Crystal record: Sn2Si2GeC3 (Cm)

Sn2Si2GeC3 was built from SnSiGe2 (Imm2; itself made from Si by substitution) by replacing 75% of the Ge by C in an ordered pattern.

Structure relaxed by PBE in a DFT program. Relaxed separately: the machine-learned potential PET-MAD-S 1.6.

Computing times, on virtual CPUs of a shared Intel Xeon (Granite Rapids) server
Method | k-points | One run
PBE | 9×9×9 | 5.4 min on 1 CPU
PET-MAD-S 1.6 | n/a | under 1 s on 1 CPU
One run is the wall time to compute the 8-atom cell from scratch, at fixed geometry with those k-points, plus any analysis of its bands, orbitals and charges, which differs between methods.

The density of states is a broadened average over interpolated bands, and can be 20% or more from the value at the Fermi level itself. The formation energy's elemental references include diamond-cubic C.

{"space_group": "Cm (No. 8)", "abc_angstrom": [13.297, 3.298, 6.354], "angles": [90, 111.62, 90], "sites": [["Si", "2a", 0.5881, 0, 0.8675], ["Si", "2a", 0.3976, 0, 0.6884], ["C", "2a", 0.8545, 0, 0.5258], ["C", "2a", 0.107, 0, 0.5066], ["Ge", "2a", 0.9404, 0, 0.3225], ["C", "2a", 0.1288, 0, 0.7544], ["Sn", "2a", 0.6692, 0, 0.3456], ["Sn", "2a", 0.3143, 0, 0.9892]]}

Formation energy (eV/atom): PBE gives 0.556, PET-MAD-S 1.6 gives 0.583
Volume per atom (Å³): PBE gives 16.19, PET-MAD-S 1.6 gives 15.71
Bulk modulus (GPa): PET-MAD-S 1.6 gives 101
Density of states within 0.4 eV of E_F (states/eV per atom): PBE gives 0.22

It has no band gap in PBE.

At 0 K, PBE finds no imaginary vibration at the zone centre. In PBE it is unstable against its elements.